Orthorhombic Na4BaGdSi8 from first principles

The starting structure is that of Na2BaSi4 (Ima2), with the Ba on one of its sites replaced by Gd.

Method
VASP relaxed the atoms and the lattice in PBE+U, with PBE PAW potentials (Na_pv, Si, Ba_sv_GW, Gd), a 520 eV cutoff, Gaussian smearing of 0.1 eV, U = 6 eV on Gd f and 4×4×4 k-points along the computed cell's own vectors. The spins are collinear and spin–orbit coupling is left out, so no moment has an orbital part. An atom's moment is the part within a sphere round it, so the atoms' moments needn't add up to the cell's. In a test, a search of spin orders like the one below ended with antiparallel spins for three in four known antiferromagnets, and with parallel ones for seven in eight ferromagnets.

Computing times, on virtual CPUs of a shared Intel Xeon server
Method | k-points | Work | Runs | Total CPU time
PBE+U (VASP) | 4×4×4 | 1 cell of 28 atoms, relaxed | 5 | 18 h
A total includes any relaxation, mostly from another method's geometry, and further runs for band edges, spin states, other properties or references, whose cells and meshes can differ.

A machine-learned potential finds that the relaxed structure, once disturbed, distorts and gains about 10 meV per atom or more. The PBE+U formation energy is against the pure elements, each relaxed by the same method, and has no fitted corrections. In a test on known compounds, such values lay typically 0.05 eV per atom from measured enthalpies, and over 0.18 in one case of ten. It doesn't show whether the crystal is stable against other compounds.

Results
Net spin moment of the 28-atom cell: PBE+U gives 15.88 μB
Formation energy: PBE+U gives −0.096 eV/atom
Volume: PBE+U gives 24.25 Å³ per atom

In PBE+U the state given has parallel spins, and no gap or one of under 0.1 eV. Its spins started with sizes of 7 μB on Gd. The crystal was first relaxed from a start with parallel spins, and one other pattern of signs was then tried at that geometry. The first state is the one given. The other had antiparallel spins that cancel, and lay 16 meV per atom of Gd above it. An order that wasn't tried may lie lower. The relaxation kept the symmetry of the atoms and their starting spins. Any distortions of under 0.02 Å were then averaged out.

Structure
The crystal is orthorhombic, Ima2 (No. 46), with a = 10.032 Å, b = 16.978 Å, c = 7.972 Å. These and the sites are of the conventional cell, and the computed one has 28 atoms.

Element | Site | Position | Spin moment in PBE+U (μB)
Na | 4a | 0, 0, 0.4915 | 0.00
Na | 8c | 0.5312, 0.2222, 0.0024 | 0.00
Na | 4b | 3/4, 0.1363, 0.3245 | 0.00
Si | 4b | 1/4, 0.1428, 0.0484 | 0.00
Si | 8c | 0.1269, 0.1657, 0.3111 | 0.00
Si | 8c | 0.1247, 0.6374, 0.1828 | 0.01
Si | 4b | 1/4, 0.0455, 0.2715 | −0.01
Si | 4b | 1/4, 0.5153, 0.2162 | −0.01
Si | 4b | 1/4, 0.6141, 0.4349 | 0.00
Ba | 4a | 0, 0, 0.9941 | 0.01
Gd | 4b | 1/4, 0.3239, 0.1720 | 7.04